Computed properties of TiFeSi (P63/mmc)

This crystal was modelled from MnFeGe (P63/mmc) by replacing Mn by Ti, then replacing Ge by Si.

PBEsol: plane-wave DFT (VASP), gave the structure
PET-OMat-S: machine-learned potential, relaxed for itself
r2SCAN: meta-GGA DFT (GPAW), at the PBEsol geometry
SCAN+rVV10: meta-GGA DFT (VASP), at the PBEsol geometry

Computing times, on virtual CPUs of a shared Intel Xeon server
Method | k-points | One run
PBEsol (VASP) | 10×10×7 | not given
r2SCAN (GPAW) | 10×10×7 | 4.6 min on 2 CPUs
SCAN+rVV10 (VASP) | 10×10×7 | not given
RPA@r2SCAN (VASP) | n/a | not given
PET-OMat-S | n/a | under 1 s on 1 CPU
One run is the wall time to compute the 6-atom cell from scratch, at fixed geometry with those k-points, plus any analysis of its bands, orbitals and charges, which differs between methods. The RPA's time for a cell covers about twenty starts of its program, on the primitive cell and several k-meshes, which count as one run.

A machine-learned potential finds that this structure, once disturbed, distorts and gains at least 96 meV per atom. The properties listed below are for a state with no moment on Fe. SCAN+rVV10 is the meta-GGA SCAN with nonlocal correlation for dispersion forces. The density of states is a broadened average over interpolated bands, and can be 20% or more from the value at the Fermi level itself.

Property | Method and value
Formation energy (eV/atom) | PBEsol gives −0.655, PET-OMat-S gives −0.544
Volume per atom (Å³) | PBEsol gives 12.42, PET-OMat-S gives 12.96
Bulk modulus (GPa) | PET-OMat-S gives 158
Density of states at E_F (states/eV per atom) | PBEsol gives 0.89, r2SCAN gives 0.77, SCAN+rVV10 gives 0.75

It has no band gap in PBEsol, and the states at the Fermi level are mainly Fe d and Ti d.

At 0 K, PET-OMat-S finds it unstable, with imaginary vibration at the zone centre (down to 161i cm⁻¹). The RPA's numerical error is about 5 meV per atom in a crystal with a clear gap and 15 in one without, or at times three times that, so it doesn't resolve smaller differences. Its formation energies count from magnetic elements whose own energies can be 0.1 to 0.2 eV per atom off. In RPA@r2SCAN (VASP), at the PBEsol geometry and so with some strain energy, this crystal's formation energy from the elements is −0.455 eV/atom.

The crystal is hexagonal (P63/mmc). Its primitive cell in JSON:
{"lattice_angstrom": [[4.0517, 0.0, 0.0], [-2.0258, 3.5088, 0.0], [0.0, 0.0, 5.2436]], "species": ["Ti", "Ti", "Fe", "Fe", "Si", "Si"], "fractional": [[0.0, 0.0, 0.0], [0.0, 0.0, 0.5], [0.3333, 0.6667, 0.25], [0.6667, 0.3333, 0.75], [0.3333, 0.6667, 0.75], [0.6667, 0.3333, 0.25]]}